Tetragonal ErSeF from first principles

ErSeF was modelled from ErSF (P4/nmm) by replacing S by Se.

How was it computed?
Structure relaxed by PBEsol in the program VASP. Also run on that structure: the hybrid HSE06 (our DFT code). Relaxed separately: the machine-learned potential SevenNet-0.

Computing times, on virtual CPUs of a shared AMD EPYC server
Method | k-points | One run
PBEsol (VASP) | 11×11×6 | not given
r2SCAN (our DFT code) | 11×11×6 | 85 s on 2 CPUs
HSE06 (our DFT code) | 10×10×6 | 3.3 min on 16 CPUs
HSE12s (our DFT code) | 6×6×3 | 2.9 min on 4 CPUs
SevenNet-0 | n/a | under 1 s on 1 CPU
One run is the wall time to compute the 6-atom cell from scratch, at fixed geometry with those k-points, plus any analysis of its bands, orbitals and charges, which differs between methods.

PBEsol: Without U the 4f levels lie too near the Fermi level. HSE06: An open 4f shell can settle in one of several states, which need not be the lowest. HSE06 tends to make a metal's bands too wide and its moments too large, so a GGA is often nearer to measurement. The density of states is a broadened average over interpolated bands, and can be 20% or more from the value at the Fermi level itself. Bulk ErSeF was computed with parallel spins. At its relaxed geometry under PBEsol, one antiparallel start ends within 15 meV per magnetic atom, so the true order is left open.

What does the calculation predict?
Formation energy (eV/atom): PBEsol gives −2.737, SevenNet-0 gives −2.815
Spin moment per atom (μB): PBEsol gives 0.96, HSE06 gives 0.98
Volume per atom (Å³): PBEsol gives 17.09, SevenNet-0 gives 17.52
Bulk modulus (GPa): SevenNet-0 gives 87
Density of states at E_F (states/eV per atom): PBEsol gives 2.26, HSE06 gives 1.20

It has no band gap in PBEsol, and the states at the Fermi level are mainly Er f. It has none in HSE06 either.

What has been measured?
A sample of this composition has been made, with a cell that fits P63/mmc (quoted by Grossholz, 2003).

What is known of its stability?
At 0 K, SevenNet-0 finds no imaginary vibration in a supercell of 24 atoms.

Where are the atoms?
{"space_group": "P4/nmm (No. 129, origin choice 1)", "abc_angstrom": [3.821, 3.821, 7.024], "angles": [90, 90, 90], "sites": [["F", "2a", 0, 0, 0], ["Se", "2c", 0, 0.5, 0.3641], ["Er", "2c", 0.5, 0, 0.2111]]}